Relaxed structures: FePd5Sb

One point defect at a time was put into FePd5Sb: Fe-on-Pd antisite (10-fold site); Sb vacancy. The perfect cell has 28 atoms. Its lattice was held, and the atoms relaxed.

FePd5Sb (P4/mmm), spin-polarized, relaxed in r2SCAN:
{"group": "P4/mmm", "cell": {"a": 3.958, "c": 7.33}, "sites": [["Fe", "1a", 0, 0, 0], ["Pd", "1c", 0.5, 0.5, 0], ["Pd", "4i", 0, 0.5, 0.2553], ["Sb", "1d", 0.5, 0.5, 0.5]]}

A neutral Fe-on-Pd antisite (10-fold site) in FePd5Sb (P4/mmm), 28-atom cell, spin-polarized, relaxed in PBEsol:
28
Lattice="-3.9144 3.9144 0 -3.9144 -3.9144 0 0 -3.9144 14.6349" pbc="T T T"
Pd -5.864 -1.957 0.028
Pd -1.965 -1.957 0.028
Fe -3.914 -3.886 0.052
Fe -3.914 -0.029 0.052
Fe -3.914 -1.957 1.665
Pd -5.872 0 1.863
Pd -1.957 0 1.863
Pd -3.914 1.957 1.913
Sb -5.767 -1.957 3.637
Sb -2.062 -1.957 3.637
Pd -5.872 0 5.446
Pd -1.957 0 5.446
Pd -3.914 1.957 5.351
Pd -3.914 -1.957 5.537
Fe -3.914 -3.949 7.311
Pd -5.934 -1.957 7.313
Pd -1.895 -1.957 7.313
Fe -3.914 0.034 7.311
Pd -3.914 -1.957 9.131
Pd -3.914 -5.872 9.236
Pd -5.872 -3.914 9.184
Pd -1.957 -3.914 9.184
Sb -5.842 -1.957 10.988
Sb -1.986 -1.957 10.988
Pd -3.914 -5.872 12.769
Pd -5.872 -3.914 12.79
Pd -1.957 -3.914 12.79
Pd -3.914 -1.957 12.792

A neutral Fe-on-Pd antisite (10-fold site) in FePd5Sb (P4/mmm), 28-atom cell, spin-polarized, relaxed in r2SCAN:
28
Lattice="-3.9584 3.9584 0 -3.9584 -3.9584 0 0 -3.9584 14.6601" pbc="T T T"
Fe -3.958 -3.951 0.029
Pd -5.916 -1.979 0.022
Pd -2.001 -1.979 0.022
Fe -3.958 -0.007 0.029
Fe -3.958 -1.979 1.656
Pd -5.938 0 1.881
Pd -1.979 0 1.881
Pd -3.958 1.979 1.89
Sb -5.879 -1.979 3.658
Sb -2.038 -1.979 3.658
Pd -3.958 1.979 5.405
Pd -3.958 -1.979 5.515
Pd -5.938 0 5.464
Pd -1.979 0 5.464
Fe -3.958 -3.981 7.33
Pd -5.976 -1.979 7.332
Pd -1.941 -1.979 7.332
Fe -3.958 0.023 7.33
Pd -3.958 -5.938 9.237
Pd -5.938 -3.958 9.206
Pd -1.979 -3.958 9.206
Pd -3.958 -1.979 9.175
Sb -5.922 -1.979 11.004
Sb -1.995 -1.979 11.004
Pd -3.958 -5.938 12.784
Pd -5.938 -3.958 12.806
Pd -1.979 -3.958 12.806
Pd -3.958 -1.979 12.795

A neutral Sb vacancy in FePd5Sb (P4/mmm), 28-atom cell, spin-polarized, relaxed in PBEsol:
{"group": "I4/mmm", "cell": {"a": 5.536, "c": 29.27}, "sites": [["Fe", "8g", 0, 0.5, 0.1202], ["Pd", "4e", 0, 0, 0.1214], ["Pd", "4e", 0, 0, 0.3774], ["Pd", "16m", 0.2438, 0.2438, 0.4428], ["Pd", "16m", 0.2494, 0.2494, 0.1869], ["Sb", "2a", 0, 0, 0], ["Sb", "4e", 0, 0, 0.2503]]}

A neutral Sb vacancy in FePd5Sb (P4/mmm), 28-atom cell, spin-polarized, relaxed in r2SCAN:
{"group": "I4/mmm", "cell": {"a": 5.598, "c": 29.32}, "sites": [["Fe", "8g", 0, 0.5, 0.12], ["Pd", "4e", 0, 0, 0.1218], ["Pd", "4e", 0, 0, 0.377], ["Pd", "16m", 0.2439, 0.2439, 0.4427], ["Pd", "16m", 0.2493, 0.2493, 0.1874], ["Sb", "2a", 0, 0, 0], ["Sb", "4e", 0, 0, 0.2503]]}
